Relaxed structures: AgAlS2

In AgAlS2, a fraction x of the Ag atoms was replaced by Au. Every composition used one cell of 8 atoms with 2 of these sites, and the atoms and the lattice relaxed.

AgAlS2 (I-42d), relaxed in TM (VASP):
{"group": "I-42d", "cell": {"a": 5.736, "c": 10.149}, "sites": [["Ag", "4a", 0, 0, 0], ["Al", "4b", 0, 0, 0.5], ["S", "8d", 0.2054, 0.25, 0.625]]}

AgAuAl2S4 (I-4), unstable to distortion according to a learned potential, relaxed in LDA (GPAW):
{"group": "I-4", "cell": {"a": 5.531, "c": 10.49}, "sites": [["Ag", "2a", 0, 0, 0], ["Al", "2b", 0, 0, 0.5], ["Al", "2d", 0, 0.5, 0.75], ["Au", "2c", 0, 0.5, 0.25], ["S", "8g", 0.2163, 0.2501, 0.625]]}

AgAuAl2S4 (I-4), unstable to distortion according to a learned potential, relaxed in rSCAN (VASP):
{"group": "I-4", "cell": {"a": 5.66, "c": 10.44}, "sites": [["Ag", "2d", 0, 0.5, 0.75], ["Al", "2b", 0, 0, 0.5], ["Al", "2c", 0, 0.5, 0.25], ["Au", "2a", 0, 0, 0], ["S", "8g", 0.2076, 0.7485, 0.3758]]}

AgAuAl2S4 (I-4), unstable to distortion according to a learned potential, relaxed in TM (VASP):
{"group": "I-4", "cell": {"a": 5.672, "c": 10.291}, "sites": [["Ag", "2a", 0, 0, 0], ["Al", "2b", 0, 0, 0.5], ["Al", "2d", 0, 0.5, 0.75], ["Au", "2c", 0, 0.5, 0.25], ["S", "8g", 0.2081, 0.2485, 0.6258]]}

AgAuAl2S4 (I-4), unstable to distortion according to a learned potential, relaxed in B1WC (VASP):
{"group": "I-4", "cell": {"a": 5.593, "c": 10.461}, "sites": [["Ag", "2a", 0, 0, 0], ["Al", "2b", 0, 0, 0.5], ["Al", "2d", 0, 0.5, 0.75], ["Au", "2c", 0, 0.5, 0.25], ["S", "8g", 0.212, 0.2485, 0.6258]]}

AuAlS2 (I-42d), unstable to distortion according to a learned potential, relaxed in LDA (GPAW):
{"group": "I-42d", "cell": {"a": 5.509, "c": 10.57}, "sites": [["Al", "4b", 0, 0, 0.5], ["Au", "4a", 0, 0, 0], ["S", "8d", 0.2174, 0.25, 0.625]]}

AuAlS2 (I-42d), unstable to distortion according to a learned potential, relaxed in rSCAN (VASP):
{"group": "I-42d", "cell": {"a": 5.614, "c": 10.53}, "sites": [["Al", "4b", 0, 0, 0.5], ["Au", "4a", 0, 0, 0], ["S", "8d", 0.2104, 0.25, 0.625]]}

AuAlS2 (I-42d), unstable to distortion according to a learned potential, relaxed in TM (VASP):
{"group": "I-42d", "cell": {"a": 5.621, "c": 10.4}, "sites": [["Al", "4b", 0, 0, 0.5], ["Au", "4a", 0, 0, 0], ["S", "8d", 0.2108, 0.25, 0.625]]}
